Magnetic moments of RbCd4VO7 (P63mc)

The starting structure is that of KZn4SbO7 (P63mc), with Sb replaced by V, Zn replaced by Cd, and K replaced by Rb.

Method
VASP relaxed the atoms and the lattice in PBE+U, with PBE PAW potentials (O, V_pv, Rb_sv, Cd), a 520 eV cutoff, Gaussian smearing of 0.05 eV, U = 3.25 eV on V d and 4×4×2 k-points along the computed cell's own vectors. r2SCAN was run once at that geometry, with no U, from the same starting spins. The spins are collinear and spin–orbit coupling is left out, so no moment has an orbital part. An atom's moment is the part within a sphere round it, so the atoms' moments needn't add up to the cell's.

Computing times, on virtual CPUs of a shared server
Method | k-points | Work | Runs | Total CPU time
PBE+U (VASP) | 4×4×2 | 1 cell of 26 atoms, relaxed | 3 | 61 min
r2SCAN (VASP) | 4×4×2 | 1 cell of 26 atoms, fixed geometry | 1 | 42 min
A total includes any relaxation, mostly from another method's geometry, and further runs for band edges, spin states, other properties or references, whose cells and meshes can differ.

The PBE+U formation energy is against the pure elements, each relaxed by the same method but with no U on V. It includes the fitted corrections of Wang et al. (2021) that the Materials Project uses: −0.687 eV for each O and −1.700 eV for each V. In a test on known compounds, such values lay typically 0.05 eV per atom from measured enthalpies, and over 0.18 in one case of ten. It doesn't show whether the crystal is stable against other compounds.

Results
Property | Method and value
Net spin moment of the 26-atom cell | PBE+U gives 0.00 μB, r2SCAN gives 0.00 μB
Formation energy | PBE+U gives −1.570 eV/atom
Volume | PBE+U gives 15.45 Å³ per atom

In PBE+U the state given has no atom with a moment of 0.1 μB or more, and a gap at the computed k-points. Its spins started with sizes of 3 μB on V. The crystal was first relaxed from a start with parallel spins, and one other pattern of signs was then tried at that geometry. That ended with much the same moments as the first. An order that wasn't tried may lie lower. The relaxation kept the symmetry of the atoms and their starting spins. Any distortions of under 0.02 Å were then averaged out.

Structure
The crystal is hexagonal, P63mc (No. 186), with a = 6.618 Å, c = 10.590 Å. These and the sites are of the conventional cell, and the computed one has 26 atoms.

Element | Site | Position | Spin moment in PBE+U (μB) | Spin moment in r2SCAN (μB)
O | 2a | 0, 0, 0.0462 | 0.00 | 0.00
O | 6c | 0.1933, 0.3866, 0.3007 | 0.00 | 0.00
O | 6c | 0.0572, 0.5286, 0.0920 | 0.00 | 0.00
V | 2b | 1/3, 2/3, 0.1920 | 0.00 | 0.00
Rb | 2b | 2/3, 1/3, 0.3288 | 0.00 | 0.00
Cd | 2a | 0, 0, 0.2563 | 0.00 | 0.00
Cd | 6c | 0.3643, 0.1821, 0.0063 | 0.00 | 0.00